La2MnFe3As4 (P-4m2)

La2MnFe3As4 was derived from La2MnCo3As4 (P-4m2) by replacing Co by Fe. The last r2SCAN run on this cell left a force of 0.10 eV/Å, so it isn't at rest in the electronic state that this run found.

The geometry is from r2SCAN (VASP, 500 eV cutoff) under symmetry constraints. Values from PBEsol (VASP) and the machine-learned potential SevenNet-0 follow a separate relaxation.

Computing times, on virtual CPUs of a shared AMD EPYC server
Method | k-points | One run
r2SCAN (VASP) | 8×8×4 | not given
PBEsol (VASP) | 8×8×4 | not given
SevenNet-0 | n/a | under 1 s on 1 CPU
PBEsol+DMFT (w2dynamics) | 8×8×4 | 18 min on 8 CPUs
One run is the wall time to compute the 10-atom cell from scratch, at fixed geometry with those k-points, plus any analysis of its bands, orbitals and charges, which differs between methods. DMFT's k-points and times are for primitive cells, which can have fewer atoms, and one run covers its bands and all the iterations of its loop.

r2SCAN tends to overstate a metal's moments. The formation energy's elemental references include antiferromagnetic fcc Mn. Bulk La2MnFe3As4 was computed with parallel spins. At its relaxed geometry under PBEsol, one antiparallel start ends about 35 meV per magnetic atom lower, so the moment, gap and stability given are not the ground state's. That test may not hold for r2SCAN, which finds much larger moments.

{"space_group": "P-4m2 (No. 115)", "abc_angstrom": [4.272, 4.272, 10.061], "angles": [90, 90, 90], "sites": [["Mn", "1a", 0, 0, 0], ["Fe", "1b", 0.5, 0.5, 0], ["Fe", "2g", 0.5, 0, 0.389], ["As", "1c", 0.5, 0.5, 0.5], ["As", "1d", 0, 0, 0.5], ["As", "2g", 0.5, 0, 0.1485], ["La", "2g", 0, 0.5, 0.272]]}

Formation energy (eV/atom): r2SCAN gives −0.602, PBEsol gives −0.632, SevenNet-0 gives −0.635
Spin moment per atom (μB): r2SCAN gives 0.98, PBEsol gives 0.40
Volume per atom (Å³): r2SCAN gives 18.36, PBEsol gives 16.83, SevenNet-0 gives 17.51
Bulk modulus (GPa): SevenNet-0 gives 85

It has no band gap in r2SCAN, and the states at the Fermi level are mainly Fe d. Dynamical mean-field theory (PBEsol+DMFT in w2dynamics; U = 6.6 eV and J = 0.82 eV on Fe d; U = 6 eV and J = 0.76 eV on Mn d; a static U of 2 eV on As p; no 4f states) describes the paramagnet at 600 K. Such results depend on U and J, and some true Mott insulators stay metals. The paramagnet is a metal whose carriers scatter strongly off the large moments of Mn and Fe, so no mass enhancement is given. It has unscreened d moments of up to 3.6 μB.

At 0 K, SevenNet-0 finds no imaginary vibration in a supercell of 40 atoms.